Relaxed structures: GeRhTe3

Sheets with different numbers of (0001) layers were taken from layered GeRhTe3, stacked as in the bulk. Indices refer to the conventional cell of the ordered crystal (R-3). Each sheet stands free in vacuum, and its atoms and in-plane lattice relaxed.

GeRhTe3 (R-3), relaxed in rVV10 (our DFT code) (doubtful: it relaxed to a cell whose proportions differ from the given one's by over 8%):
{"group": "R-3", "cell": {"a": 6.994, "c": 19.543}, "sites": [["Ge", "6c", 0, 0, 0.4374], ["Rh", "6c", 0, 0, 0.165], ["Te", "18f", 0.0041, 0.381, 0.4164]]}

GeRhTe3 (R-3), relaxed in r2SCAN+D3(BJ) (our DFT code):
{"group": "R-3", "cell": {"a": 6.811, "c": 19.934}, "sites": [["Ge", "6c", 0, 0, 0.4403], ["Rh", "6c", 0, 0, 0.1653], ["Te", "18f", 0.0042, 0.3798, 0.419]]}

A sheet of GeRhTe3 (R-3), 1 layer, relaxed in HSE06+D3 (VASP):
10
Lattice="6.7375 0 0 -3.3688 5.8349 0 0 0 16.2691" pbc="T T F"
Te 2.089 0.272 6.506
Te 5.458 1.673 6.506
Te 2.56 3.89 6.506
Ge 0 3.89 6.946
Rh 0 0 8.135
Rh 3.369 1.945 8.135
Ge 0 3.89 9.323
Te 4.649 0.272 9.763
Te 1.28 1.673 9.763
Te 4.178 3.89 9.763

A sheet of GeRhTe3 (R-3), 1 layer, relaxed in rVV10 (our DFT code):
10
Lattice="6.9101 0 0 -3.4551 5.9844 0 0 0 16.2691" pbc="T T F"
Te 2.139 0.285 6.469
Te 5.594 1.71 6.469
Te 2.632 3.99 6.469
Ge 0 3.99 6.914
Rh 0 0 8.134
Rh 3.455 1.995 8.135
Ge 0 3.99 9.355
Te 4.771 0.285 9.8
Te 1.316 1.71 9.8
Te 4.278 3.99 9.8

A sheet of GeRhTe3 (R-3), 1 layer, relaxed in r2SCAN+D3(BJ) (our DFT code):
10
Lattice="6.7856 0 0 -3.3928 5.8765 0 0 0 16.2691" pbc="T T F"
Te 2.107 0.267 6.505
Te 5.5 1.691 6.505
Te 2.571 3.918 6.505
Ge 0 3.918 6.945
Rh 0 0 8.135
Rh 3.393 1.959 8.135
Ge 0 3.918 9.324
Te 4.678 0.267 9.764
Te 1.285 1.691 9.764
Te 4.215 3.918 9.764

A sheet of GeRhTe3 (R-3), 2 layers, relaxed in HSE06+D3 (VASP):
20
Lattice="6.7427 0 0 -3.3714 5.8394 0 0 0 22.7832" pbc="T T F"
Te 2.099 0.273 6.335
Te 5.457 1.681 6.335
Te 2.558 3.885 6.335
Ge 0 3.893 6.784
Rh 0 0 7.951
Rh 3.371 1.946 7.972
Ge 0 3.893 9.163
Te 4.662 0.266 9.584
Te 1.27 1.669 9.584
Te 4.182 3.905 9.584
Te -1.27 2.224 13.199
Te 2.081 3.627 13.199
Te -0.81 5.827 13.199
Ge 0 0 13.62
Rh 3.371 1.946 14.811
Rh 0 3.893 14.832
Ge 0 0 15.999
Te 4.184 0.008 16.448
Te 1.286 2.212 16.448
Te 4.644 3.62 16.448

A sheet of GeRhTe3 (R-3), 2 layers, relaxed in rVV10 (our DFT code):
20
Lattice="6.9364 0 0 -3.4682 6.0071 0 0 0 22.7832" pbc="T T F"
Te 2.155 0.294 6.401
Te 5.604 1.719 6.401
Te 2.645 3.993 6.401
Ge 0 4.005 6.809
Rh 0 0 8.053
Rh 3.468 2.002 8.086
Ge 0 4.005 9.252
Te 4.796 0.266 9.716
Te 1.3 1.721 9.716
Te 4.309 4.02 9.716
Te -1.3 2.284 13.067
Te 2.141 3.739 13.067
Te -0.84 5.991 13.067
Ge 0 0 13.531
Rh 3.468 2.002 14.698
Rh 0 4.005 14.73
Ge 0 0 15.975
Te 4.291 0.011 16.382
Te 1.333 2.285 16.382
Te 4.781 3.71 16.382

A sheet of GeRhTe3 (R-3), 2 layers, relaxed in r2SCAN+D3(BJ) (our DFT code):
20
Lattice="6.7958 0 0 -3.3979 5.8854 0 0 0 22.7832" pbc="T T F"
Te 2.121 0.268 6.41
Te 5.503 1.703 6.41
Te 2.569 3.914 6.41
Ge 0 3.924 6.86
Rh 0 0 8.025
Rh 3.398 1.962 8.052
Ge 0 3.924 9.24
Te 4.697 0.258 9.658
Te 1.273 1.689 9.658
Te 4.224 3.938 9.658
Te -1.273 2.235 13.125
Te 2.099 3.665 13.125
Te -0.826 5.871 13.125
Ge 0 0 13.544
Rh 3.398 1.962 14.732
Rh 0 3.924 14.758
Ge 0 0 15.924
Te 4.226 0.009 16.373
Te 1.293 2.221 16.373
Te 4.674 3.655 16.373

A sheet of GeRhTe3 (R-3), 3 layers, relaxed in HSE06+D3 (VASP):
30
Lattice="6.747 0 0 -3.3735 5.8431 0 0 0 29.2973" pbc="T T F"
Te 2.101 0.273 6.241
Te 5.46 1.683 6.241
Te 2.559 3.887 6.241
Ge 0 3.895 6.692
Rh 0 0 7.855
Rh 3.373 1.948 7.877
Ge 0 3.895 9.07
Te 4.666 0.265 9.486
Te 1.27 1.67 9.486
Te 4.185 3.908 9.486
Te -1.26 2.228 13.03
Te 2.074 3.638 13.03
Te -0.815 5.82 13.03
Ge 0 0 13.459
Rh 3.373 1.948 14.624
Rh 0 3.895 14.673
Ge 0 0 15.839
Te 4.188 0.023 16.267
Te 1.299 2.205 16.267
Te 4.633 3.615 16.267
Te -0.811 1.935 19.811
Te 2.103 4.173 19.811
Te -1.292 5.578 19.811
Ge 3.373 1.948 20.227
Rh 0 0 21.442
Rh 0 3.895 21.42
Ge 3.373 1.948 22.605
Te 0.814 1.956 23.056
Te -2.087 4.16 23.056
Te 1.272 5.57 23.056

A sheet of GeRhTe3 (R-3), 3 layers, relaxed in rVV10 (our DFT code):
30
Lattice="6.9501 0 0 -3.475 6.019 0 0 0 29.2973" pbc="T T F"
Te 2.159 0.295 6.369
Te 5.615 1.723 6.369
Te 2.651 4.002 6.369
Ge 0 4.013 6.767
Rh 0 0 8.018
Rh 3.475 2.006 8.05
Ge 0 4.013 9.211
Te 4.803 0.265 9.675
Te 1.302 1.727 9.675
Te 4.319 4.028 9.675
Te -1.295 2.297 12.998
Te 2.133 3.749 12.998
Te -0.838 5.992 12.998
Ge 0 0 13.426
Rh 3.475 2.006 14.615
Rh 0 4.013 14.682
Ge 0 0 15.871
Te 4.313 0.027 16.299
Te 1.342 2.27 16.299
Te 4.77 3.722 16.299
Te -0.844 1.991 19.623
Te 2.173 4.292 19.623
Te -1.328 5.754 19.623
Ge 3.475 2.006 20.086
Rh 0 4.013 21.247
Rh 0 0 21.279
Ge 3.475 2.006 22.53
Te 0.824 2.017 22.929
Te -2.14 4.296 22.929
Te 1.316 5.724 22.929

A sheet of GeRhTe3 (R-3), 3 layers, relaxed in r2SCAN+D3(BJ) (our DFT code):
30
Lattice="6.8002 0 0 -3.4001 5.8892 0 0 0 29.2973" pbc="T T F"
Te 2.123 0.268 6.337
Te 5.507 1.704 6.337
Te 2.571 3.917 6.337
Ge 0 3.926 6.786
Rh 0 0 7.951
Rh 3.4 1.963 7.977
Ge 0 3.926 9.166
Te 4.699 0.258 9.583
Te 1.274 1.69 9.583
Te 4.227 3.94 9.583
Te -1.263 2.238 13.03
Te 2.093 3.676 13.03
Te -0.83 5.864 13.03
Ge 0 0 13.458
Rh 3.4 1.963 14.62
Rh 0 3.926 14.677
Ge 0 0 15.84
Te 4.231 0.025 16.268
Te 1.307 2.213 16.268
Te 4.663 3.651 16.268
Te -0.827 1.949 19.715
Te 2.126 4.199 19.715
Te -1.299 5.631 19.715
Ge 3.4 1.963 20.132
Rh 0 0 21.346
Rh 0 3.926 21.32
Ge 3.4 1.963 22.512
Te 0.83 1.972 22.96
Te -2.107 4.185 22.96
Te 1.277 5.621 22.96
